Relaxed structures: Ni4AuCuSn2

In Ni4AuCuSn2, one Sn atom in 8 was replaced by Al or Cd. All runs used one cell of 32 atoms, in which the atoms and the lattice relaxed.

Al substituting for Sn in Ni4AuCuSn2 (R-3m), 1 in 8, relaxed in r2SCAN:
{"group": "R3m", "cell": {"a": 8.437, "c": 21.051}, "sites": [["Al", "3a", 0, 0, 0.7546], ["Au", "3a", 0, 0, 0.5019], ["Au", "9b", 0.0217, 0.5108, 0.4985], ["Cu", "3a", 0, 0, 0.0091], ["Cu", "9b", 0.0027, 0.5014, 0.9966], ["Ni", "3a", 0, 0, 0.1313], ["Ni", "3a", 0, 0, 0.3753], ["Ni", "3a", 0, 0, 0.6383], ["Ni", "3a", 0, 0, 0.8932], ["Ni", "9b", 0.0026, 0.5013, 0.1131], ["Ni", "9b", 0.0086, 0.5043, 0.6265], ["Ni", "9b", 0.0103, 0.5051, 0.875], ["Ni", "9b", 0.0198, 0.5099, 0.3727], ["Sn", "3a", 0, 0, 0.2555], ["Sn", "9b", 0.0088, 0.5044, 0.7469], ["Sn", "9b", 0.0107, 0.5054, 0.2509]]}

Al substituting for Sn in Ni4AuCuSn2 (R-3m), 1 in 8, relaxed in PBEsol:
{"group": "R3m", "cell": {"a": 8.406, "c": 20.951}, "sites": [["Al", "3a", 0, 0, 0.2559], ["Au", "3a", 0, 0, 0.0025], ["Au", "9b", 0.022, 0.511, 0.9983], ["Cu", "3a", 0, 0, 0.5097], ["Cu", "9b", 0.0037, 0.5018, 0.4963], ["Ni", "3a", 0, 0, 0.139], ["Ni", "3a", 0, 0, 0.3936], ["Ni", "3a", 0, 0, 0.6327], ["Ni", "3a", 0, 0, 0.8763], ["Ni", "9b", 0.0043, 0.5022, 0.6133], ["Ni", "9b", 0.0101, 0.505, 0.1262], ["Ni", "9b", 0.0119, 0.506, 0.3744], ["Ni", "9b", 0.0205, 0.5103, 0.8724], ["Sn", "3a", 0, 0, 0.7564], ["Sn", "9b", 0.0101, 0.505, 0.2468], ["Sn", "9b", 0.0118, 0.5059, 0.7503]]}

Cd substituting for Sn in Ni4AuCuSn2 (R-3m), 1 in 8, relaxed in r2SCAN:
{"group": "R3m", "cell": {"a": 8.497, "c": 21.01}, "sites": [["Au", "3a", 0, 0, 0.9974], ["Au", "9b", 0.1731, 0.3463, 0.3352], ["Cd", "3a", 0, 0, 0.7489], ["Cu", "3a", 0, 0, 0.4948], ["Cu", "9b", 0.0017, 0.5009, 0.5006], ["Ni", "3a", 0, 0, 0.1249], ["Ni", "3a", 0, 0, 0.3723], ["Ni", "3a", 0, 0, 0.6112], ["Ni", "3a", 0, 0, 0.8711], ["Ni", "9b", 0.0006, 0.5003, 0.1294], ["Ni", "9b", 0.1688, 0.3375, 0.2068], ["Ni", "9b", 0.1707, 0.3414, 0.9554], ["Ni", "9b", 0.173, 0.3461, 0.7151], ["Sn", "3a", 0, 0, 0.2452], ["Sn", "9b", 0.1692, 0.3384, 0.583], ["Sn", "9b", 0.1695, 0.339, 0.0859]]}

Cd substituting for Sn in Ni4AuCuSn2 (R-3m), 1 in 8, relaxed in PBEsol:
{"group": "R3m", "cell": {"a": 8.462, "c": 20.908}, "sites": [["Au", "3a", 0, 0, 0.0031], ["Au", "9b", 0.0136, 0.5068, 0.998], ["Cd", "3a", 0, 0, 0.2521], ["Cu", "3a", 0, 0, 0.5061], ["Cu", "9b", 0.1671, 0.3341, 0.8324], ["Ni", "3a", 0, 0, 0.1298], ["Ni", "3a", 0, 0, 0.3894], ["Ni", "3a", 0, 0, 0.6296], ["Ni", "3a", 0, 0, 0.8762], ["Ni", "9b", 0.0014, 0.5007, 0.8702], ["Ni", "9b", 0.0058, 0.5029, 0.1263], ["Ni", "9b", 0.0096, 0.5048, 0.3773], ["Ni", "9b", 0.0133, 0.5066, 0.618], ["Sn", "3a", 0, 0, 0.7558], ["Sn", "9b", 0.006, 0.503, 0.7497], ["Sn", "9b", 0.0072, 0.5036, 0.2475]]}
